Relaxed structures: Ta5Sn

In Ta5Sn, every Ta atom was replaced by Mo or W. Each began in the structure of Ta5Sn, and the atoms and the lattice relaxed within its symmetry.

Ta5Sn (Cmmm), relaxed in PBEsol (VASP):
{"group": "Cmmm", "cell": {"a": 4.589, "b": 13.683, "c": 3.459}, "sites": [["Sn", "2c", 0, 0.5, 0.5], ["Ta", "2a", 0, 0, 0], ["Ta", "4i", 0, 0.3256, 0], ["Ta", "4j", 0, 0.1623, 0.5]]}

Ta5Sn (Cmmm), relaxed in SOGGA (VASP):
{"group": "Cmmm", "cell": {"a": 4.58, "b": 13.657, "c": 3.452}, "sites": [["Sn", "2c", 0, 0.5, 0.5], ["Ta", "2a", 0, 0, 0], ["Ta", "4i", 0, 0.3259, 0], ["Ta", "4j", 0, 0.1624, 0.5]]}

Mo5Sn (Cmmm), relaxed in r2SCAN (VASP):
{"group": "Cmmm", "cell": {"a": 4.48, "b": 13.481, "c": 3.251}, "sites": [["Mo", "2a", 0, 0, 0], ["Mo", "4i", 0, 0.3262, 0], ["Mo", "4j", 0, 0.1657, 0.5], ["Sn", "2c", 0, 0.5, 0.5]]}

Mo5Sn (Cmmm), relaxed in PBEsol (VASP):
{"group": "Cmmm", "cell": {"a": 4.444, "b": 13.412, "c": 3.225}, "sites": [["Mo", "2a", 0, 0, 0], ["Mo", "4i", 0, 0.3265, 0], ["Mo", "4j", 0, 0.1661, 0.5], ["Sn", "2c", 0, 0.5, 0.5]]}

Mo5Sn (Cmmm), relaxed in SOGGA (VASP):
{"group": "Cmmm", "cell": {"a": 4.432, "b": 13.379, "c": 3.216}, "sites": [["Mo", "2a", 0, 0, 0], ["Mo", "4i", 0, 0.3267, 0], ["Mo", "4j", 0, 0.1661, 0.5], ["Sn", "2c", 0, 0.5, 0.5]]}

W5Sn (Cmmm), relaxed in SOGGA (VASP):
{"group": "Cmmm", "cell": {"a": 4.462, "b": 13.522, "c": 3.222}, "sites": [["Sn", "2c", 0, 0.5, 0.5], ["W", "2a", 0, 0, 0], ["W", "4i", 0, 0.3276, 0], ["W", "4j", 0, 0.1665, 0.5]]}

Mo5Sn (Cmmm), held on the lattice of Ta5Sn, relaxed in r2SCAN (VASP):
{"group": "Cmmm", "cell": {"a": 4.618, "b": 13.737, "c": 3.499}, "sites": [["Mo", "2a", 0, 0, 0], ["Mo", "4i", 0, 0.3245, 0], ["Mo", "4j", 0, 0.1662, 0.5], ["Sn", "2c", 0, 0.5, 0.5]]}

Mo5Sn (Cmmm), held on the lattice of Ta5Sn, relaxed in PBEsol (VASP):
{"group": "Cmmm", "cell": {"a": 4.589, "b": 13.683, "c": 3.459}, "sites": [["Mo", "2a", 0, 0, 0], ["Mo", "4i", 0, 0.3244, 0], ["Mo", "4j", 0, 0.1667, 0.5], ["Sn", "2c", 0, 0.5, 0.5]]}

Mo5Sn (Cmmm), held on the lattice of Ta5Sn, relaxed in SOGGA (VASP):
{"group": "Cmmm", "cell": {"a": 4.58, "b": 13.657, "c": 3.452}, "sites": [["Mo", "2a", 0, 0, 0], ["Mo", "4i", 0, 0.3247, 0], ["Mo", "4j", 0, 0.1667, 0.5], ["Sn", "2c", 0, 0.5, 0.5]]}
